Tetragonal TiNbRh6In4 from first principles

TiNbRh6In4 was derived from TiRh3In2 (P4/mmm) by replacing 50% of the Ti by Nb in an ordered pattern.

Structure relaxed by r2SCAN in our DFT code. Relaxed separately: the hybrid HSE06 (our DFT code) and PBEsol (our DFT code).

Computing times, on virtual CPUs of a shared AMD EPYC server
Method | k-points | One run
r2SCAN (our DFT code) | 7×7×7 | 1.9 min on 1 CPU
r2SCAN (VASP) | 7×7×7 | not given
PBEsol (our DFT code) | 7×7×7 | 57 s on 1 CPU
r2SCAN+rVV10 (VASP) | 7×7×7 | not given
TM (VASP) | 7×7×7 | not given
HSE06 (our DFT code) | 7×7×7 | 66 s on 16 CPUs
HSE12s (our DFT code) | 7×7×7 | 72 s on 16 CPUs
One run is the wall time to compute the 12-atom cell from scratch, at fixed geometry with those k-points, plus any analysis of its bands, orbitals and charges, which differs between methods.

HSE06 tends to make a metal's bands too wide and its moments too large, so a GGA is often nearer to measurement. The density of states is a broadened average over interpolated bands, and can be 20% or more from the value at the Fermi level itself.

The crystal is tetragonal (I4/mmm). Its primitive cell in POSCAR format:
TiNbRh6In4
1.0
-3.1303 3.1303 0
-3.1303 -3.1303 0
3.1303 0 9.9801
Nb Ti Rh In
1 1 6 4
Direct
0 0 0
0.5 0.5 0
0.25 0.75 0.5
0.75 0.25 0.5
0.0734 0.5734 0.1468
0.5734 0.0734 0.1468
0.4266 0.9266 0.8532
0.9266 0.4266 0.8532
0.1656 0.1656 0.3311
0.6649 0.6649 0.3297
0.3351 0.3351 0.6703
0.8344 0.8344 0.6689

Property | Method and value
Formation energy (eV/atom) | r2SCAN gives −0.560, HSE06 gives −0.707, PBEsol gives −0.482
Volume per atom (Å³) | r2SCAN gives 16.30, HSE06 gives 16.20, PBEsol gives 16.02
Bulk modulus (GPa) | r2SCAN gives 172, HSE06 gives 177, PBEsol gives 166
Density of states within 0.4 eV of E_F (states/eV per atom) | r2SCAN gives 0.67, HSE06 gives 0.39, PBEsol gives 0.74
Shear modulus (GPa) | r2SCAN gives 43, HSE06 gives 65, PBEsol gives 34
Debye temperature from elasticity (K) | r2SCAN gives 269, HSE06 gives 329, PBEsol gives 241

It has no band gap in r2SCAN. It has none in HSE06 or HSE12s either.

At 0 K, PBEsol finds no imaginary vibration at the zone centre. Its r2SCAN energy of mixing from TiRh3In2 and NbRh3In2 in the P4/mmm structure is +17 meV/atom.